Computed properties of MgZnGe (F-43m)

MgZnGe was modelled from MgZnGa (F-43m) by replacing Ga by Ge.

We optimised the atoms and lattice with plane-wave r2SCAN in our DFT code, keeping the symmetry. For comparison we relaxed it with the hybrid HSE06 (our DFT code).

Computing times, on virtual CPUs of a shared Intel Xeon server
Method | k-points | One run
r2SCAN (our DFT code) | 12×12×12 | 30 s on 1 CPU
r2SCAN+rVV10 (VASP) | 12×12×12 | not given
HSE06 (our DFT code) | 10×10×10 | 49 s on 4 CPUs
One run is the wall time to compute the 3-atom cell from scratch, at fixed geometry with those k-points, plus any analysis of its bands, orbitals and charges, which differs between methods.

The plasma energy is the unscreened one, from the bands' slopes on the Fermi surface, which was sampled on a fine grid of its own, and not on the k-mesh. It is not the plasmon's energy, which is shifted by transitions between bands. Among metals that have been measured, Drude fits to optical data mostly come within 10% of such values for simple and noble metals. They are up to about 40% lower for transition metals and their compounds, and lower still for strongly correlated ones. The resistivity is only the part that phonons cause in a perfect, ordered crystal, by the Boltzmann equation with harmonic phonons and no thermal expansion. ABINIT's is scaled to our DFT code's PBEsol plasma energy. In tests, half of 74 compounds measured 1.1 to 2 times r2SCAN's value, or 1.2 to 2.1 times PBEsol's, in part from their defects. A quarter measured more, carbides often several times as much, and a few about a third less than was computed. HSE06 tends to make a metal's bands too wide and its moments too large, so a GGA is often nearer to measurement.

The crystal is cubic (F-43m). Its primitive cell in extended XYZ format, in Å:
3
Lattice="0 3.0279 3.0279 3.0279 0 3.0279 3.0279 3.0279 0" pbc="T T T"
Mg 0 0 0
Zn 4.542 4.542 4.542
Ge 3.028 3.028 3.028

Formation energy (eV/atom): r2SCAN gives −0.083, HSE06 gives −0.048
Volume per atom (Å³): r2SCAN gives 18.51, HSE06 gives 18.89
Resistivity from phonons at 300 K (mean over directions), in μΩ cm: r2SCAN gives 20.3
Drude plasma energy (mean over directions), in eV: r2SCAN gives 3.69

It has no band gap in r2SCAN, and the states at the Fermi level are mainly Ge p and Mg s. It has none in HSE06 either. In ABINIT, PBEsol gives a resistivity from phonons at 300 K (mean over directions) of 20.5 μΩ cm (while in our DFT code it gives 17.5 μΩ cm). GAM in the program VASP disagrees on the formation energy, giving 0.335 eV/atom.

At 0 K, r2SCAN finds no imaginary vibration in a supercell of 192 atoms.